Relaxed structures: Pd6Si2Ge

One point defect at a time was put into Pd6Si2Ge: Si vacancy (site 1 of 2); Si vacancy (site 2 of 2); Pd vacancy (4-fold site). The perfect cell has 27 atoms. Its lattice was held, and the atoms relaxed.

Pd6Si2Ge (P3), relaxed in PBEsol:
{"group": "P3", "cell": {"a": 6.55, "c": 3.429}, "sites": [["Ge", "1c", "2/3", "1/3", 0.004], ["Pd", "3d", 0.0237, 0.6188, 0.4994], ["Pd", "3d", 0.2638, 0.0041, 0.9993], ["Si", "1a", 0, 0, 0.4995], ["Si", "1b", "1/3", "2/3", 0.0005]]}

A neutral Si vacancy (site 1 of 2) in Pd6Si2Ge (P3), 27-atom cell, relaxed in PBEsol:
{"group": "R3", "cell": {"a": 11.346, "c": 10.287}, "sites": [["Ge", "9b", 0.0101, 0.3398, 0.657], ["Pd", "9b", 0.0666, 0.1899, 0.1667], ["Pd", "9b", 0.0681, 0.1755, 0.5134], ["Pd", "9b", 0.077, 0.2123, 0.821], ["Pd", "9b", 0.1705, 0.7629, 0.3432], ["Pd", "9b", 0.1728, 0.7429, 0.6531], ["Pd", "9b", 0.1782, 0.7578, 0.0046], ["Si", "3a", 0, 0, 0.3287], ["Si", "3a", 0, 0, 0.6945], ["Si", "9b", 0.0026, 0.6791, 0.1667]]}

A neutral Si vacancy (site 2 of 2) in Pd6Si2Ge (P3), 27-atom cell, relaxed in PBEsol:
{"group": "R3", "cell": {"a": 11.346, "c": 10.287}, "sites": [["Ge", "9b", 0.0033, 0.6692, 0.997], ["Pd", "9b", 0.0528, 0.5109, 0.8289], ["Pd", "9b", 0.073, 0.5224, 0.1643], ["Pd", "9b", 0.0781, 0.5207, 0.5076], ["Pd", "9b", 0.167, 0.0865, 0.3125], ["Pd", "9b", 0.1688, 0.0907, 0.6692], ["Pd", "9b", 0.1737, 0.0918, 0.0188], ["Si", "3a", 0, 0, 0.4883], ["Si", "3a", 0, 0, 0.8499], ["Si", "9b", 0.0003, 0.3311, 0.6669]]}

A neutral Pd vacancy (4-fold site) in Pd6Si2Ge (P3), 27-atom cell, relaxed in PBEsol:
26
Lattice="6.5505 0 3.4291 -3.2752 5.6729 3.4291 -3.2752 -5.6729 3.4291" pbc="T T T"
Si 0.011 -0.079 1.779
Ge -0.071 -3.601 3.411
Pd -0.832 1.491 3.389
Pd 1.736 0.014 3.461
Pd -2.508 -0.248 4.989
Pd -2.037 -3.317 5.063
Pd 1.293 -2.19 5.096
Si -0.043 -0.029 5.077
Pd 1.173 2.314 5.137
Pd -1.926 3.513 5.184
Pd 4.058 -0.297 5.287
Si -3.247 -1.848 6.848
Pd 1.682 0.033 6.824
Pd -0.912 1.472 6.835
Ge 3.303 1.862 6.811
Pd 2.381 -4.231 6.932
Ge -0.007 -3.754 6.859
Si 3.237 -1.936 6.876
Pd -0.836 -1.457 6.856
Pd -4.796 0.052 6.868
Si 0.013 3.775 6.86
Pd 2.458 4.158 6.876
Pd 1.391 -2.133 8.579
Pd -2.566 -0.125 8.601
Si 0 0.038 8.589
Pd 1.159 2.343 8.649
